Relaxed structures: SrCrF6

In SrCrF6, every Sr atom was replaced by Ca or Pb. Each began in the structure of SrCrF6, and the atoms and the lattice relaxed within its symmetry.

SrCrF6 (R-3m), spin-polarized, relaxed in SOGGA11 (VASP):
{"group": "R-3m", "cell": {"a": 7.975, "c": 7.117}, "sites": [["Cr", "3b", 0, 0, 0.5], ["F", "18h", 0.1077, 0.2153, 0.6578], ["Sr", "3a", 0, 0, 0]]}

SrCrF6 (R-3m), spin-polarized, relaxed in WC (SIESTA):
{"group": "R-3m", "cell": {"a": 7.074, "c": 6.757}, "sites": [["Cr", "3b", 0, 0, 0.5], ["F", "18h", 0.0962, 0.5481, 0.3296], ["Sr", "3a", 0, 0, 0]]}

PbCrF6 (R-3m), spin-polarized, unstable to distortion according to a learned potential, relaxed in SOGGA11 (VASP) (doubtful: it relaxed to a cell whose proportions differ from the given one's by over 8%):
{"group": "R-3m", "cell": {"a": 8.627, "c": 6.784}, "sites": [["Cr", "3b", 0, 0, 0.5], ["F", "18h", 0.099, 0.198, 0.6675], ["Pb", "3a", 0, 0, 0]]}

PbCrF6 (R-3m), spin-polarized, unstable to distortion according to a learned potential, relaxed in WC (SIESTA):
{"group": "R-3m", "cell": {"a": 7.122, "c": 6.803}, "sites": [["Cr", "3b", 0, 0, 0.5], ["F", "18h", 0.098, 0.549, 0.3293], ["Pb", "3a", 0, 0, 0]]}

CaCrF6 (R-3m), held on the lattice of SrCrF6, spin-polarized, relaxed in SOGGA11 (VASP):
{"group": "R-3m", "cell": {"a": 7.977, "c": 7.118}, "sites": [["Ca", "3a", 0, 0, 0], ["Cr", "3b", 0, 0, 0.5], ["F", "18h", 0.1069, 0.2139, 0.6615]]}
